Computed properties of AuCu2Sn (P3m1)

AuCu2Sn was built from AuAg2Sn (P3m1; itself made from Ag3Sn by substitution) by replacing Ag by Cu.

Method
We optimised the atoms and lattice with plane-wave PBEsol in our DFT code, keeping the symmetry.

Computing times, on virtual CPUs of a shared AMD EPYC server
Method | k-points | One run
PBEsol (our DFT code) | 14×14×4 | 41 s on 1 CPU
r2SCAN (our DFT code) | 14×14×4 | 28 s on 1 CPU
HSE06 (our DFT code) | 11×11×3 | 83 s on 2 CPUs
HSEsol+SOC (our DFT code) | 11×11×3 | 4.6 min on 8 CPUs
One run is the wall time to compute the 4-atom cell from scratch, at fixed geometry with those k-points, plus any analysis of its bands, orbitals and charges, which differs between methods.

A machine-learned potential finds that this structure, once disturbed, distorts and gains at least 167 meV per atom. The plasma energy is the unscreened one, from the bands' slopes on the Fermi surface, which was sampled on a fine grid of its own, and not on the k-mesh. It is not the plasmon's energy, which is shifted by transitions between bands. Among metals that have been measured, Drude fits to optical data mostly come within 10% of such values for simple and noble metals. They are up to about 40% lower for transition metals and their compounds, and lower still for strongly correlated ones. The mean over directions is a root mean square. Spin-orbit coupling can matter with Au: in tests on metals with 5d elements, it lowered the plasma energy by 5% typically and 17% at most. The product ρλ of resistivity and mean free path follows from the Fermi surface alone, which was sampled on a fine grid of its own, and not on the k-mesh. It assumes one mean free path λ for all electrons, and gives neither ρ nor λ by itself. The smaller it is, the less resistivity a thin film's or wire's surfaces add. As a guide to real films it is rough: among metals that have been measured, fits to resistivity against thickness match it for some, and are larger for most, at times tenfold. The mean over directions is a harmonic one. Spin-orbit coupling can matter with Au: in tests on W and Pt, it raised ρλ by 10 to 25%.

Structure
The crystal is trigonal, P3m1 (No. 156), with a = 2.994 Å, c = 8.439 Å. Its sites are Cu 1b (1/3, 2/3, 0.516), 1a (0, 0, 0.723); Sn 1b (1/3, 2/3, 0.982); Au 1a (0, 0, 0.279).

Properties
Method | Formation energy (eV/atom) | Volume per atom (Å³) | Drude plasma energy (mean over directions), in eV | Resistivity times mean free path, ρλ (mean over directions), in 10⁻¹⁶ Ω m²
PBEsol | 0.209 | 16.38 | 8.30 | 8.2

It has no band gap in PBEsol. It has none in HSE06 or HSEsol+SOC either. VdW-DF2 in the program VASP has no result, as it relaxes the parent to another structure.

Stability
At 0 K, PBEsol finds almost no stiffness against one strain. In PBEsol it is unstable against its elements.